Relaxed structures: BaOsCoO6

Films of BaOsCoO6 with (11-20) faces were cut to different thicknesses. Each has the bulk's composition, and bare surfaces. The in-plane lattice was held at the bulk's, and all atoms relaxed.

BaOsCoO6 (P312), spin-polarized, relaxed in PBEsol:
{"group": "P312", "cell": {"a": 5.085, "c": 5.555}, "sites": [["Ba", "1a", 0, 0, 0], ["Co", "1d", "1/3", "2/3", 0.5], ["O", "6l", 0.0042, 0.3968, 0.6878], ["Os", "1f", "2/3", "1/3", 0.5]]}

BaOsCoO6 (P312), spin-polarized, relaxed in HSE06:
{"group": "P312", "cell": {"a": 5.067, "c": 5.668}, "sites": [["Ba", "1a", 0, 0, 0], ["Co", "1d", "1/3", "2/3", 0.5], ["O", "6l", 0.3964, 0.0021, 0.6849], ["Os", "1f", "2/3", "1/3", 0.5]]}

The (11-20) surface of BaOsCoO6 (P312), 5.1 Å film, spin-polarized, relaxed in r2SCAN:
18
Lattice="5.647 0 0 0 8.8061 0 0 0 17.5827" pbc="T T F"
O 3.029 6.859 5.586
O 3.147 2.984 7.091
Os 2.926 7.363 7.186
O 1.736 8.769 7.393
O 4.115 8.758 7.46
Co 2.923 1.5 7.876
O 1.634 6.319 8.036
Ba 5.518 3.915 8.083
O 4.098 6.368 8.256
O 1.549 1.965 9.326
O 4.013 1.916 9.547
Ba 0.129 8.318 9.5
Co 2.724 5.903 9.707
O 1.532 4.355 10.122
O 3.911 4.366 10.19
Os 2.721 2.959 10.396
O 2.5 7.387 10.492
O 2.618 2.456 11.997

The (11-20) surface of BaOsCoO6 (P312), 5.1 Å film, spin-polarized, relaxed in PBEsol:
18
Lattice="5.5553 0 0 0 8.8081 0 0 0 17.5827" pbc="T T F"
O 3.037 6.796 5.621
O 3.196 2.936 7.019
Os 2.922 7.364 7.205
O 1.735 8.789 7.402
O 4.098 8.779 7.433
Co 2.895 1.5 7.845
Ba 5.392 3.932 8.122
O 1.621 6.333 8.075
O 4.062 6.419 8.356
O 1.493 2.015 9.227
O 3.934 1.929 9.508
Ba 0.164 8.337 9.46
Co 2.66 5.904 9.738
O 1.458 4.375 10.149
O 3.82 4.385 10.181
Os 2.634 2.96 10.378
O 2.359 7.34 10.563
O 2.518 2.392 11.962

The (11-20) surface of BaOsCoO6 (P312), 5.1 Å film, spin-polarized, relaxed in HSE06:
18
Lattice="5.6681 0 0 0 8.7764 0 0 0 17.5827" pbc="T T F"
O 3.107 6.778 5.643
O 3.308 2.956 7.01
Os 2.97 7.325 7.213
O 1.79 8.725 7.367
O 4.161 8.704 7.453
Co 2.985 1.51 7.809
O 1.666 6.31 8.044
Ba 5.498 3.965 8.098
O 4.101 6.386 8.353
O 1.567 1.998 9.23
O 4.002 1.922 9.539
Ba 0.17 8.353 9.484
Co 2.683 5.898 9.774
O 1.507 4.315 10.13
O 3.878 4.337 10.216
Os 2.698 2.937 10.37
O 2.36 7.344 10.573
O 2.561 2.39 11.939

The (11-20) surface of BaOsCoO6 (P312), 7.6 Å film, spin-polarized, relaxed in r2SCAN:
27
Lattice="5.647 0 0 0 8.8061 0 0 0 20.1256" pbc="T T F"
O 3.756 2.814 6.394
O 4.063 6.311 6.402
O 2.123 8.562 7.243
Co 3.272 1.524 7.364
O 4.545 8.766 7.542
Os 3.388 7.328 7.604
Ba 5.646 4.103 7.7
O 2.114 6.114 8.318
O 1.817 2.344 8.582
O 4.157 2.11 9.026
O 4.013 7.11 9.339
O 3.938 4.445 9.729
Ba 0 0.253 10.063
Os 2.823 2.92 10.063
Co 2.823 5.857 10.063
O 1.709 4.445 10.396
O 1.634 7.11 10.787
O 1.49 2.11 11.1
O 3.83 2.344 11.543
O 3.533 6.114 11.808
Ba 0.001 4.103 12.426
Os 2.259 7.328 12.522
O 1.102 8.766 12.583
Co 2.375 1.524 12.762
O 3.524 8.562 12.883
O 1.891 2.814 13.732
O 1.584 6.311 13.723

The (11-20) surface of BaOsCoO6 (P312), 7.6 Å film, spin-polarized, relaxed in PBEsol (doubtful):
27
Lattice="5.5553 0 0 0 8.8081 0 0 0 20.1256" pbc="T T F"
O 3.794 2.666 6.36
O 4.176 6.268 6.478
O 2.206 8.552 7.044
Co 3.265 1.489 7.412
Os 3.426 7.341 7.597
O 4.546 8.805 7.572
Ba 0.004 4.076 7.744
O 2.129 6.153 8.313
O 1.8 2.302 8.572
O 4.135 2.176 9.011
O 3.955 7.173 9.381
O 3.906 4.481 9.795
Ba 0 0.31 10.063
Os 2.778 2.948 10.063
Co 2.778 5.899 10.063
O 1.649 4.481 10.331
O 1.6 7.173 10.745
O 1.421 2.176 11.114
O 3.756 2.302 11.553
O 3.426 6.153 11.813
Ba 5.551 4.076 12.382
Os 2.129 7.341 12.529
O 1.009 8.805 12.553
Co 2.29 1.489 12.714
O 3.349 8.552 13.082
O 1.38 6.268 13.648
O 1.762 2.666 13.766

The (11-20) surface of BaOsCoO6 (P312), 10.2 Å film, spin-polarized, relaxed in r2SCAN:
36
Lattice="5.647 0 0 0 8.8061 0 0 0 22.6686" pbc="T T F"
O 3.745 2.739 6.361
O 3.549 6.214 6.411
O 1.885 8.665 7.227
Co 3.188 1.539 7.387
O 4.309 8.69 7.416
Os 3.07 7.347 7.593
Ba 5.606 4.081 7.728
O 1.693 6.354 8.478
O 1.766 2.327 8.601
O 4.177 2.097 9.038
O 3.793 7.149 9.289
O 3.671 4.521 9.392
Ba 0.201 0.061 9.704
Os 2.831 2.933 10.049
Co 2.663 5.887 10.074
O 1.644 4.331 10.515
O 1.992 1.564 11.035
O 1.724 7.158 11.09
O 3.923 2.755 11.578
O 3.655 5.967 11.634
O 4.003 8.734 12.153
Co 2.984 1.484 12.594
Os 2.816 7.336 12.62
Ba 5.446 4.465 12.964
O 1.976 0.118 13.277
O 1.854 2.746 13.379
O 1.47 6.5 13.63
O 3.881 6.73 14.068
O 3.954 1.951 14.19
Ba 0.041 8.484 14.941
Os 2.577 2.944 15.075
O 1.338 4.287 15.253
Co 2.459 5.942 15.281
O 3.762 4.262 15.441
O 2.098 1.811 16.257
O 1.902 7.142 16.307

The (11-20) surface of BaOsCoO6 (P312), 10.2 Å film, spin-polarized, relaxed in PBEsol:
36
Lattice="5.5553 0 0 0 8.8081 0 0 0 22.6686" pbc="T T F"
O 3.498 6.257 6.314
O 3.766 2.677 6.448
O 1.881 8.723 7.245
Co 3.162 1.504 7.448
O 4.292 8.734 7.38
Os 3.071 7.361 7.544
Ba 0.027 4.073 7.837
O 1.71 6.361 8.451
O 1.761 2.304 8.598
O 4.146 2.07 9.102
O 3.824 7.108 9.226
O 3.645 4.509 9.402
Ba 0.262 0.048 9.631
Co 2.659 5.892 10.037
Os 2.788 2.932 10.078
O 1.6 4.363 10.465
O 1.739 7.187 11.012
O 1.929 1.574 11.064
O 3.627 5.979 11.604
O 3.817 2.783 11.657
O 3.955 8.767 12.204
Co 2.897 1.488 12.631
Os 2.767 7.336 12.59
Ba 5.293 4.452 13.038
O 1.911 0.105 13.266
O 1.731 2.704 13.443
O 1.409 6.475 13.567
O 3.794 6.708 14.071
O 3.845 1.957 14.217
Ba 5.528 8.477 14.831
Os 2.485 2.957 15.124
Co 2.394 5.908 15.22
O 1.264 4.33 15.289
O 3.674 4.319 15.423
O 1.79 7.081 16.221
O 2.057 1.853 16.355
